Relaxed structures: InGaTe2

In a sheet of InGaTe2, every In atom was replaced by Li, Na, Cu or Tl. Each began in the structure of InGaTe2, and the atoms and the in-plane lattice relaxed within its symmetry.

A sheet of InGaTe2, relaxed in PBE+D3 (VASP):
4
Lattice="4.2276 0 0 -2.1138 3.6612 0 0 0 18.5251" pbc="T T F"
Te 2.114 1.22 6.607
Ga 0 2.441 7.835
In 0 2.441 10.456
Te 2.114 1.22 11.906

A sheet of LiGaTe2, unstable to distortion according to a learned potential, relaxed in PBEsol (GPAW) (doubtful):
4
Lattice="3.4542 0 0 -1.7271 2.9914 0 0 0 18.1526" pbc="T T F"
Te 1.727 0.997 5.742
Ga 0 1.994 7.693
Li 0 1.994 10.349
Te 1.727 0.997 12.313

A sheet of LiGaTe2, unstable to distortion according to a learned potential, relaxed in PBE+D3 (VASP):
4
Lattice="3.4958 0 0 -1.7479 3.0275 0 0 0 18.1526" pbc="T T F"
Te 1.748 1.009 5.771
Ga 0 2.018 7.737
Li 0 2.018 10.335
Te 1.748 1.009 12.256

A sheet of NaGaTe2, unstable to distortion according to a learned potential, relaxed in PBEsol (GPAW):
4
Lattice="3.5173 0 0 -1.7586 3.0461 0 0 0 18.4537" pbc="T T F"
Te 1.759 1.015 5.713
Ga 0 2.031 7.6
Na 0 2.031 10.509
Te 1.759 1.015 12.865

A sheet of NaGaTe2, unstable to distortion according to a learned potential, relaxed in PBE+D3 (VASP):
4
Lattice="3.5642 0 0 -1.7821 3.0867 0 0 0 18.4537" pbc="T T F"
Te 1.782 1.029 5.73
Ga 0 2.058 7.622
Na 0 2.058 10.489
Te 1.782 1.029 12.847

A sheet of CuGaTe2, unstable to distortion according to a learned potential, relaxed in PBEsol (GPAW):
4
Lattice="4.1047 0 0 -2.0524 3.5548 0 0 0 17.9401" pbc="T T F"
Te 2.052 1.185 6.613
Ga 0 2.37 7.903
Cu 0 2.37 10.31
Te 2.052 1.185 10.855

A sheet of CuGaTe2, unstable to distortion according to a learned potential, relaxed in PBE+D3 (VASP):
4
Lattice="4.1389 0 0 -2.0694 3.5844 0 0 0 17.9401" pbc="T T F"
Te 2.069 1.195 6.58
Ga 0 2.39 7.872
Cu 0 2.39 10.298
Te 2.069 1.195 10.931

A sheet of TlGaTe2, relaxed in PBE+D3 (VASP):
4
Lattice="4.2704 0 0 -2.1352 3.6983 0 0 0 18.312" pbc="T T F"
Te 2.135 1.233 6.502
Ga 0 2.466 7.704
Tl 0 2.466 10.344
Te 2.135 1.233 11.86

A sheet of LiGaTe2, held on the lattice of InGaTe2, relaxed in PBEsol (GPAW) (doubtful):
4
Lattice="4.1536 0 0 -2.0768 3.5972 0 0 0 18.5251" pbc="T T F"
Te 2.077 1.199 6.583
Ga 0 2.398 7.825
Li 0 2.398 10.568
Te 2.077 1.199 11.828
